Relaxed structures: IrCu2

Films of IrCu2 with (0001) faces were cut to different thicknesses. Each has the bulk's composition, and bare surfaces. Indices refer to the conventional cell of the ordered crystal (P-3m1). On the cubic axes of the simpler crystal in which Cu and Ir aren't told apart, (0001) is of the type {111}. The in-plane lattice was held at the bulk's, and all atoms relaxed.

IrCu2 (P-3m1), relaxed in r2SCAN-L (VASP):
{"group": "P-3m1", "cell": {"a": 2.659, "c": 6.344}, "sites": [["Cu", "2d", "1/3", "2/3", 0.342], ["Ir", "1a", 0, 0, 0]]}

The (0001) surface of IrCu2 (P-3m1), 6.3 Å film, relaxed in r2SCAN (VASP):
3
Lattice="2.6421 0 0 -1.3211 2.2881 0 0 0 17.2906" pbc="T T F"
Cu 0 1.525 6.504
Ir 0 0 8.645
Cu 1.321 0.763 10.787

The (0001) surface of IrCu2 (P-3m1), 6.3 Å film, relaxed in PBEsol (Quantum ESPRESSO):
3
Lattice="2.6268 0 0 -1.3134 2.2749 0 0 0 17.2906" pbc="T T F"
Cu 0 1.517 6.513
Ir 0 0 8.645
Cu 1.313 0.758 10.778

The (0001) surface of IrCu2 (P-3m1), 6.3 Å film, relaxed in r2SCAN-L (VASP):
3
Lattice="2.6585 0 0 -1.3293 2.3024 0 0 0 17.2906" pbc="T T F"
Cu 0 1.535 6.49
Ir 0 0 8.645
Cu 1.329 0.767 10.8

The (0001) surface of IrCu2 (P-3m1), 12.6 Å film, relaxed in r2SCAN (VASP):
6
Lattice="2.6421 0 0 -1.3211 2.2881 0 0 0 23.566" pbc="T T F"
Cu 0 1.525 6.496
Ir 0 0 8.629
Cu 1.321 0.763 10.79
Cu 0 1.525 12.776
Ir 0 0 14.937
Cu 1.321 0.763 17.07

The (0001) surface of IrCu2 (P-3m1), 12.6 Å film, relaxed in PBEsol (Quantum ESPRESSO):
6
Lattice="2.6268 0 0 -1.3134 2.2749 0 0 0 23.566" pbc="T T F"
Cu 0 1.517 6.525
Ir 0 0 8.645
Cu 1.313 0.758 10.793
Cu 0 1.517 12.773
Ir 0 0 14.921
Cu 1.313 0.758 17.041

The (0001) surface of IrCu2 (P-3m1), 18.8 Å film, relaxed in r2SCAN (VASP):
9
Lattice="2.6421 0 0 -1.3211 2.2881 0 0 0 29.8413" pbc="T T F"
Cu 0 1.525 6.476
Ir 0 0 8.612
Cu 1.321 0.763 10.776
Cu 0 1.525 12.762
Ir 0 0 14.921
Cu 1.321 0.763 17.079
Cu 0 1.525 19.066
Ir 0 0 21.229
Cu 1.321 0.763 23.365

The (0001) surface of IrCu2 (P-3m1), 18.8 Å film, relaxed in PBEsol (Quantum ESPRESSO):
9
Lattice="2.6268 0 0 -1.3134 2.2749 0 0 0 29.8413" pbc="T T F"
Cu 0 1.517 6.52
Ir 0 0 8.644
Cu 1.313 0.758 10.793
Cu 0 1.517 12.775
Ir 0 0 14.921
Cu 1.313 0.758 17.066
Cu 0 1.517 19.048
Ir 0 0 21.197
Cu 1.313 0.758 23.321
